Triclinic Na2Mn3Ge5O14 from first principles

The starting structure is that of K2Cu3Ge5O14 (P-1), with Cu replaced by Mn, and K replaced by Na.

VASP relaxed the atoms and the lattice in PBE+U, with PBE PAW potentials (O, Na_pv, Mn_pv, Ge_d), a 520 eV cutoff, Gaussian smearing of 0.05 eV, U = 3.9 eV on Mn d and 4×3×3 k-points along the computed cell's own vectors. r2SCAN was run once at that geometry, with no U, from the same starting spins. The spins are collinear and spin–orbit coupling is left out, so no moment has an orbital part. An atom's moment is the part within a sphere round it, so the atoms' moments needn't add up to the cell's. In a test, such moments on V to Ni lay typically 0.2 to 0.4 μB from measured ordered moments. In a test, a search of spin orders like the one below ended with antiparallel spins for three in four known antiferromagnets, and with parallel ones for seven in eight ferromagnets.

Computing times, on virtual CPUs of a shared server
Method | k-points | Work | Runs | Total CPU time
PBE+U (VASP) | 4×3×3 | 1 cell of 24 atoms, relaxed | 7 | 4.6 h
r2SCAN (VASP) | 4×3×3 | 1 cell of 24 atoms, fixed geometry | 1 | 81 min
A total includes any relaxation, mostly from another method's geometry, and further runs for band edges, spin states, other properties or references, whose cells and meshes can differ.

The PBE+U formation energy is against the pure elements, each relaxed by the same method but with no U on Mn. It includes the fitted corrections of Wang et al. (2021) that the Materials Project uses: −0.687 eV for each O and −1.668 eV for each Mn. In a test on known compounds, such values lay typically 0.05 eV per atom from measured enthalpies, and over 0.18 in one case of ten. It doesn't show whether the crystal is stable against other compounds.

Net spin moment of the 24-atom cell: PBE+U gives 5.00 μB, r2SCAN gives 5.00 μB
Formation energy: PBE+U gives −2.075 eV/atom
Volume: PBE+U gives 13.97 Å³ per atom

In PBE+U the state given has antiparallel spins that don't cancel, and a gap at the computed k-points. Its spins started with sizes of 5 μB on Mn. The crystal was first relaxed from a start with parallel spins, and two other patterns of signs were then tried at that geometry. The lower lay 31 meV per atom of Mn below the first state, so it was relaxed in its turn and is the one given. The first had parallel spins, with a net moment of 15.00 μB for this cell. An order that wasn't tried may lie lower. The relaxation kept the symmetry of the atoms and their starting spins. Any distortions of under 0.02 Å were then averaged out.

The crystal is triclinic, P-1 (No. 2), with a = 6.127 Å, b = 7.124 Å, c = 7.909 Å, α = 88.5°, β = 76.4°, γ = 89.6°. These and the sites are of the conventional cell, and the computed one has 24 atoms.

Element | Site | Position | Spin moment in PBE+U (μB) | Spin moment in r2SCAN (μB)
O | 2i | 0.0872, 0.7709, 0.5525 | 0.01 | 0.02
O | 2i | 0.4325, 0.8452, 0.2222 | 0.02 | 0.02
O | 2i | 0.2671, 0.5010, 0.2693 | 0.00 | 0.01
O | 2i | 0.2320, 0.1708, 0.1097 | −0.01 | −0.02
O | 2i | 0.3887, 0.1728, 0.4448 | 0.03 | 0.05
O | 2i | 0.0592, 0.2033, 0.7722 | 0.00 | 0.00
O | 2i | 0.6920, 0.1343, 0.0927 | 0.00 | 0.00
Na | 2i | 0.6804, 0.5844, 0.1459 | 0.00 | 0.00
Mn | 2i | 0.6825, 0.0109, 0.3378 | 4.60 | 4.51
Mn | 1a | 0, 0, 0 | −4.58 | −4.47
Ge | 2i | 0.1694, 0.7363, 0.3141 | 0.01 | 0.01
Ge | 2i | 0.2074, 0.2582, 0.3225 | 0.01 | 0.01
Ge | 1d | 1/2, 0, 0 | 0.00 | 0.00